Computed properties of MnFe2Pd4Ni5 (Pmm2)

The starting structure is that of Ni3Fe (Pm-3m), with 1/3 of the Fe replaced by Mn and 4/9 of the Ni replaced by Pd in one ordered arrangement.

Method
The DFT code relaxed the cell in PBEsol, with the DFT code's soft PAW datasets, plane waves to 420 eV, Gaussian smearing of 0.1 eV. A copy was also relaxed with the machine-learned potential PET-OMat-S.

Computing times, on virtual CPUs of a shared Intel Xeon (Granite Rapids) server
Method | k-points | One run
PBEsol | 8×8×3 | 1.7 min on 12 CPUs
r2SCAN | 8×8×3 | 8 min on 2 CPUs
PET-OMat-S | n/a | under 1 s on 1 CPU
One run is the wall time to compute the 12-atom cell from scratch, at fixed geometry with those k-points, plus any analysis of its bands, orbitals and charges, which differs between methods.

The formation energy's elemental references include antiferromagnetic fcc Mn. Bulk MnFe2Pd4Ni5 was computed with parallel spins. At its relaxed geometry under PBEsol, one antiparallel start ends about 25 meV per magnetic atom higher, and no other order was tried. The k-mesh alone can make changes of about 3% in the density of states, so its trend here is hardly resolved.

Structure
data_MnFe2Pd4Ni5
_symmetry_space_group_name_H-M 'Pmm2'
_symmetry_Int_Tables_number 25
_cell_length_a 3.633
_cell_length_b 3.671
_cell_length_c 11.05
_cell_angle_alpha 90
_cell_angle_beta 90
_cell_angle_gamma 90
loop_
_atom_site_label
_atom_site_fract_x
_atom_site_fract_y
_atom_site_fract_z
Mn1 0 0 0.0038
Fe1 0 0 0.3298
Fe2 0 0 0.6679
Ni1 0.5 0.5 0.004
Ni2 0.5 0 0.1714
Ni3 0 0.5 0.4904
Ni4 0.5 0.5 0.331
Ni5 0.5 0 0.837
Pd1 0 0.5 0.1689
Pd2 0.5 0 0.4913
Pd3 0 0.5 0.8399
Pd4 0.5 0.5 0.6646

Stability
At 0 K, PET-OMat-S finds no imaginary vibration in a supercell of 48 atoms.

Properties
Property | Method and value
Formation energy (eV/atom) | PBEsol gives −0.062, PET-OMat-S gives −0.089
Spin moment per atom (μB) | PBEsol gives 1.19
Volume per atom (Å³) | PBEsol gives 12.28, PET-OMat-S gives 12.79
Bulk modulus (GPa) | PET-OMat-S gives 137

It has no band gap in PBEsol, and the states at the Fermi level are mainly Ni d and Pd d.